Relaxed structures: FeP4

Films of FeP4 were cut with (001), (010) or (110) faces. Each has the bulk's composition, and bare surfaces. The in-plane lattice was held at the bulk's, and all atoms relaxed.

FeP4 (C2221), relaxed in r2SCAN:
{"group": "C222_1", "cell": {"a": 4.989, "b": 10.205, "c": 5.53}, "sites": [["Fe", "4b", 0, 0.1736, 0.75], ["P", "8c", 0.1802, 0.1823, 0.1339], ["P", "8c", 0.2116, 0.4812, 0.1976]]}

The (001) surface of FeP4 (C2221), 10.9 Å film, relaxed in r2SCAN:
20
Lattice="5.6799 0.0098 0 -2.1988 4.4783 0 0 0 22.5175" pbc="T T F"
P 3.564 0.119 6.561
P -1.454 3.262 6.838
Fe 1.589 0.7 7.244
P -0.516 1.398 7.381
P 2.185 2.845 7.665
P -0.143 4.456 9.24
P 4.887 1.189 9.621
Fe 1.88 3.687 9.881
P 3.933 3.079 10.174
P 1.279 1.606 10.527
P 1.428 4.458 11.991
P -1.36 3.259 12.343
Fe 1.612 0.777 12.637
P -0.448 1.348 12.896
P 2.242 2.848 13.278
P 2.093 0.021 14.852
P 4.89 1.273 15.137
Fe 1.955 3.659 15.273
P 3.988 3.155 15.679
P 1.208 1.741 15.957

The (001) surface of FeP4 (C2221), 10.9 Å film, relaxed in PBEsol:
20
Lattice="5.6323 -0.0004 0 -2.1885 4.4572 0 0 0 22.5175" pbc="T T F"
P 3.52 0.113 6.602
P -1.472 3.266 6.881
Fe 1.572 0.709 7.278
P -0.504 1.401 7.405
P 2.138 2.823 7.745
P -0.132 4.422 9.236
P 4.849 1.155 9.641
Fe 1.853 3.647 9.897
P 3.893 3.047 10.177
P 1.284 1.593 10.551
P 1.399 4.415 11.966
P -1.348 3.24 12.341
Fe 1.614 0.763 12.621
P -0.435 1.326 12.877
P 2.214 2.808 13.281
P 2.091 0.034 14.772
P 4.832 1.255 15.113
Fe 1.921 3.647 15.24
P 3.948 3.161 15.637
P 1.201 1.741 15.915

The (001) surface of FeP4 (C2221), 10.9 Å film, relaxed in r2SCAN+rVV10:
20
Lattice="5.6662 0.0071 0 -2.1957 4.4719 0 0 0 22.5175" pbc="T T F"
P 3.555 0.116 6.566
P -1.453 3.258 6.846
Fe 1.586 0.701 7.249
P -0.513 1.396 7.388
P 2.176 2.838 7.678
P -0.144 4.448 9.241
P 4.873 1.184 9.625
Fe 1.872 3.679 9.883
P 3.92 3.072 10.176
P 1.277 1.604 10.531
P 1.421 4.45 11.987
P -1.357 3.255 12.342
Fe 1.611 0.775 12.635
P -0.446 1.347 12.893
P 2.235 2.841 13.276
P 2.09 0.021 14.839
P 4.875 1.267 15.13
Fe 1.946 3.653 15.268
P 3.976 3.149 15.672
P 1.205 1.737 15.952

The (010) surface of FeP4 (C2221), 10.1 Å film, relaxed in r2SCAN:
20
Lattice="5.529 0 0 0 4.989 0 0 0 21.7748" pbc="T T F"
P 0.758 1.609 6.459
P 2.006 3.38 6.459
Fe 4.147 2.494 6.703
P 3.852 1.064 8.161
P 4.442 3.925 8.161
P 1.635 1.065 8.495
P 1.129 3.924 8.495
Fe 1.382 2.494 10.105
P 4.804 1.597 10.227
P 3.489 3.392 10.227
P 2.04 0.898 11.548
P 0.725 4.091 11.548
Fe 4.147 0 11.67
P 4.4 1.429 13.28
P 3.894 3.56 13.28
P 1.087 1.431 13.614
P 1.677 3.558 13.614
Fe 1.382 0 15.072
P 3.523 0.885 15.315
P 4.771 4.104 15.315

The (010) surface of FeP4 (C2221), 10.1 Å film, relaxed in PBEsol:
20
Lattice="5.4697 0 0 0 4.9655 0 0 0 21.7748" pbc="T T F"
P 0.735 1.591 6.499
P 2 3.375 6.499
Fe 4.102 2.483 6.712
P 3.828 1.072 8.169
P 4.376 3.894 8.169
P 1.613 1.066 8.529
P 1.122 3.899 8.529
Fe 1.367 2.483 10.129
P 4.773 1.587 10.244
P 3.431 3.378 10.244
P 2.038 0.895 11.531
P 0.696 4.07 11.531
Fe 4.102 0 11.646
P 4.348 1.416 13.246
P 3.857 3.549 13.246
P 1.093 1.411 13.606
P 1.642 3.554 13.606
Fe 1.367 0 15.063
P 3.47 0.892 15.276
P 4.735 4.073 15.276

The (010) surface of FeP4 (C2221), 10.1 Å film, relaxed in r2SCAN+rVV10:
20
Lattice="5.5148 0 0 0 4.9819 0 0 0 21.7748" pbc="T T F"
P 0.756 1.604 6.466
P 2.001 3.378 6.466
Fe 4.136 2.491 6.706
P 3.844 1.063 8.164
P 4.429 3.919 8.164
P 1.631 1.064 8.502
P 1.126 3.918 8.502
Fe 1.379 2.491 10.109
P 4.794 1.594 10.229
P 3.478 3.388 10.229
P 2.037 0.897 11.545
P 0.721 4.085 11.545
Fe 4.136 0 11.666
P 4.389 1.427 13.273
P 3.883 3.555 13.273
P 1.086 1.428 13.61
P 1.671 3.554 13.61
Fe 1.379 0 15.069
P 3.514 0.887 15.309
P 4.759 4.095 15.309

The (110) surface of FeP4 (C2221), 8.9 Å film, relaxed in r2SCAN:
20
Lattice="5.529 0 0 0 5.6799 0 0 0 20.7043" pbc="T T F"
P 4.192 4.144 6.339
P 2.12 2.125 6.461
P 0.621 3.798 7.15
Fe 4.37 2.066 7.416
P 3.503 5.556 8.044
P 0.895 1.309 8.097
Fe 1.355 4.96 8.908
P 3.99 2.746 9.321
P 1.792 2.938 9.5
P 4.808 4.821 9.732
P 2.043 5.599 10.973
P 4.556 1.802 11.205
P 1.225 1.994 11.384
Fe 4.12 5.46 11.797
P 3.659 3.431 12.607
P 0.739 4.864 12.66
Fe 1.606 2.674 13.288
P 3.385 0.942 13.554
P 4.884 2.615 14.244
P 1.428 0.596 14.365

The (110) surface of FeP4 (C2221), 8.9 Å film, relaxed in PBEsol:
20
Lattice="5.4697 0 0 0 5.6323 0 0 0 20.7043" pbc="T T F"
P 4.074 4.107 6.373
P 2.181 2.127 6.493
P 0.582 3.747 7.185
Fe 4.328 2.054 7.432
P 0.874 1.284 8.09
P 3.44 5.547 8.079
Fe 1.351 4.933 8.908
P 3.968 2.728 9.325
P 1.775 2.916 9.489
P 4.776 4.806 9.752
P 2.041 5.526 10.952
P 4.51 1.784 11.215
P 1.233 1.973 11.379
Fe 4.086 5.399 11.796
P 3.608 3.417 12.615
P 0.705 4.786 12.625
Fe 1.594 2.646 13.272
P 3.316 0.954 13.519
P 4.916 2.573 14.211
P 1.34 0.593 14.332

The (110) surface of FeP4 (C2221), 8.9 Å film, relaxed in r2SCAN+rVV10:
20
Lattice="5.5148 0 0 0 5.6662 0 0 0 20.7043" pbc="T T F"
P 4.176 4.141 6.342
P 2.118 2.119 6.463
P 0.619 3.794 7.151
Fe 4.358 2.063 7.417
P 0.89 1.307 8.1
P 3.492 5.548 8.051
Fe 1.354 4.952 8.909
P 3.981 2.739 9.321
P 1.788 2.933 9.5
P 4.799 4.811 9.735
P 2.041 5.584 10.969
P 4.545 1.796 11.204
P 1.224 1.99 11.383
Fe 4.111 5.443 11.795
P 3.647 3.422 12.605
P 0.734 4.846 12.654
Fe 1.6 2.666 13.287
P 3.377 0.934 13.553
P 4.876 2.61 14.241
P 1.418 0.587 14.363
